Relaxed structures: La2PdNi4Sb3

One point defect at a time was put into La2PdNi4Sb3: Ni-on-Sb antisite (4-fold site); Sb vacancy (5-fold site). The perfect cell has 30 atoms. Its lattice was held, and the atoms relaxed.

La2PdNi4Sb3 (P-4m2), relaxed in r2SCAN:
{"group": "P-4m2", "cell": {"a": 4.371, "c": 10.164}, "sites": [["La", "2g", 0, 0.5, 0.7493], ["Ni", "1a", 0, 0, 0], ["Ni", "1b", 0.5, 0.5, 0], ["Ni", "2g", 0, 0.5, 0.373], ["Pd", "1c", 0.5, 0.5, 0.5], ["Sb", "1d", 0, 0, 0.5], ["Sb", "2g", 0, 0.5, 0.1278]]}

La2PdNi4Sb3 (P-4m2), relaxed in PBEsol:
{"group": "P-4m2", "cell": {"a": 4.318, "c": 10.126}, "sites": [["La", "2g", 0, 0.5, 0.7487], ["Ni", "1a", 0, 0, 0], ["Ni", "1b", 0.5, 0.5, 0], ["Ni", "2g", 0, 0.5, 0.3715], ["Pd", "1c", 0.5, 0.5, 0.5], ["Sb", "1d", 0, 0, 0.5], ["Sb", "2g", 0, 0.5, 0.128]]}

La2PdNi4Sb3 (P-4m2), relaxed in r2SCAN+rVV10:
{"group": "P-4m2", "cell": {"a": 4.35, "c": 10.133}, "sites": [["La", "2g", 0, 0.5, 0.7492], ["Ni", "1a", 0, 0, 0], ["Ni", "1b", 0.5, 0.5, 0], ["Ni", "2g", 0, 0.5, 0.3727], ["Pd", "1c", 0.5, 0.5, 0.5], ["Sb", "1d", 0, 0, 0.5], ["Sb", "2g", 0, 0.5, 0.1279]]}

A neutral Ni-on-Sb antisite (4-fold site) in La2PdNi4Sb3 (P-4m2), 30-atom cell, relaxed in r2SCAN:
{"group": "C222", "cell": {"a": 6.182, "b": 18.546, "c": 10.164}, "sites": [["La", "4k", 0.25, 0.25, 0.74], ["La", "8l", 0.2398, 0.0788, 0.2573], ["Ni", "2a", 0, 0, 0], ["Ni", "2b", 0, 0.5, 0], ["Ni", "2d", 0, 0, 0.5], ["Ni", "4g", 0, 0.1726, 0], ["Ni", "4g", 0, 0.3271, 0], ["Ni", "4k", 0.25, 0.25, 0.3875], ["Ni", "8l", 0.2494, 0.0777, 0.6344], ["Pd", "2c", 0, 0.5, 0.5], ["Pd", "4h", 0, 0.1527, 0.5], ["Sb", "4h", 0, 0.3385, 0.5], ["Sb", "4k", 0.25, 0.25, 0.1395], ["Sb", "8l", 0.2475, 0.4142, 0.8784]]}

A neutral Ni-on-Sb antisite (4-fold site) in La2PdNi4Sb3 (P-4m2), 30-atom cell, relaxed in PBEsol:
{"group": "C222", "cell": {"a": 6.106, "b": 18.318, "c": 10.126}, "sites": [["La", "4k", 0.25, 0.25, 0.7374], ["La", "8l", 0.2403, 0.0784, 0.2564], ["Ni", "2a", 0, 0, 0], ["Ni", "2b", 0, 0.5, 0], ["Ni", "2d", 0, 0, 0.5], ["Ni", "4g", 0, 0.1738, 0], ["Ni", "4g", 0, 0.3257, 0], ["Ni", "4k", 0.25, 0.25, 0.3889], ["Ni", "8l", 0.2477, 0.0772, 0.637], ["Pd", "2c", 0, 0.5, 0.5], ["Pd", "4h", 0, 0.1524, 0.5], ["Sb", "4h", 0, 0.3401, 0.5], ["Sb", "4k", 0.25, 0.25, 0.1425], ["Sb", "8l", 0.2475, 0.4134, 0.8795]]}

A neutral Ni-on-Sb antisite (4-fold site) in La2PdNi4Sb3 (P-4m2), 30-atom cell, relaxed in r2SCAN+rVV10:
{"group": "C222", "cell": {"a": 6.152, "b": 18.457, "c": 10.133}, "sites": [["La", "4k", 0.25, 0.25, 0.7395], ["La", "8l", 0.2401, 0.0788, 0.2567], ["Ni", "2a", 0, 0, 0], ["Ni", "2b", 0, 0.5, 0], ["Ni", "2d", 0, 0, 0.5], ["Ni", "4g", 0, 0.1728, 0], ["Ni", "4g", 0, 0.3268, 0], ["Ni", "4k", 0.25, 0.25, 0.3878], ["Ni", "8l", 0.2488, 0.0776, 0.6346], ["Pd", "2c", 0, 0.5, 0.5], ["Pd", "4h", 0, 0.1528, 0.5], ["Sb", "4h", 0, 0.3388, 0.5], ["Sb", "4k", 0.25, 0.25, 0.1401], ["Sb", "8l", 0.2475, 0.414, 0.8784]]}

A neutral Sb vacancy (5-fold site) in La2PdNi4Sb3 (P-4m2), 30-atom cell, relaxed in r2SCAN:
29
Lattice="4.3712 4.3712 0 -4.3712 8.7425 0 0 0 10.1636" pbc="T T T"
Sb 2.186 4.371 1.108
Sb -2.15 4.357 1.194
Sb -2.221 8.757 1.194
La 0 2.186 2.463
La 0.018 6.577 2.46
La -0.018 10.908 2.46
Ni 2.186 4.371 3.7
Ni 2.183 8.645 3.729
Ni -2.183 8.84 3.729
Sb 0.013 4.438 4.998
Sb 0 8.742 5.026
Sb -0.013 13.047 4.998
Pd -2.186 6.557 5.058
Pd 1.515 2.183 5.424
Pd 2.857 6.559 5.424
Ni 0.194 6.57 6.282
Ni -0.194 10.915 6.282
La -2.15 4.362 7.601
La 2.186 4.371 7.649
La -2.222 8.751 7.601
Ni 0 2.186 8.155
Sb 0.076 6.521 8.861
Sb -0.076 10.964 8.861
Ni 0.013 0.395 9.9
Ni 1.794 2.172 9.901
Ni -0.013 3.976 9.9
Ni 2.577 6.571 9.901
Ni -2.186 6.557 10.089
Ni 0 8.742 10.132

A neutral Sb vacancy (5-fold site) in La2PdNi4Sb3 (P-4m2), 30-atom cell, relaxed in PBEsol:
29
Lattice="4.3176 4.3176 0 -4.3176 8.6352 0 0 0 10.1264" pbc="T T T"
Sb 2.159 4.318 1.098
Sb -2.116 4.293 1.189
Sb -2.202 8.66 1.189
La 0 2.159 2.472
La 0.011 6.497 2.463
La -0.011 10.773 2.463
Ni 2.159 4.318 3.671
Ni 2.155 8.519 3.702
Ni -2.155 8.751 3.702
Sb 0.01 4.388 4.991
Pd -2.159 6.476 5.04
Sb 0 8.635 5.014
Sb -0.01 12.883 4.991
Pd 1.505 2.159 5.416
Pd 2.812 6.476 5.416
Ni 0.2 6.493 6.29
Ni -0.2 10.777 6.29
La -2.129 4.32 7.575
La 2.159 4.318 7.613
La -2.188 8.633 7.575
Ni 0 2.159 8.048
Sb 0.085 6.431 8.847
Sb -0.085 10.839 8.847
Ni 0.011 0.38 9.843
Ni 1.769 2.147 9.847
Ni -0.011 3.938 9.843
Ni 2.549 6.488 9.847
Ni -2.159 6.476 10.06
Ni 0 8.635 10.101

A neutral Sb vacancy (5-fold site) in La2PdNi4Sb3 (P-4m2), 30-atom cell, relaxed in r2SCAN+rVV10:
29
Lattice="4.3503 4.3503 0 -4.3503 8.7006 0 0 0 10.1334" pbc="T T T"
Sb 2.175 4.35 1.104
Sb -2.138 4.333 1.192
Sb -2.213 8.717 1.192
La 0 2.175 2.463
La 0.018 6.544 2.457
La -0.018 10.858 2.457
Ni 2.175 4.35 3.687
Ni 2.173 8.597 3.717
Ni -2.173 8.804 3.717
Sb 0.013 4.417 4.988
Pd -2.175 6.525 5.042
Sb 0 8.701 5.012
Sb -0.013 12.984 4.988
Pd 1.514 2.175 5.411
Pd 2.836 6.526 5.411
Ni 0.193 6.54 6.271
Ni -0.193 10.861 6.271
La -2.143 4.348 7.578
La 2.175 4.35 7.623
La -2.208 8.703 7.578
Ni 0 2.175 8.105
Sb 0.078 6.488 8.839
Sb -0.078 10.914 8.839
Ni 0.012 0.391 9.864
Ni 1.784 2.161 9.866
Ni -0.012 3.959 9.864
Ni 2.566 6.539 9.866
Ni -2.175 6.525 10.062
Ni 0 8.701 10.103
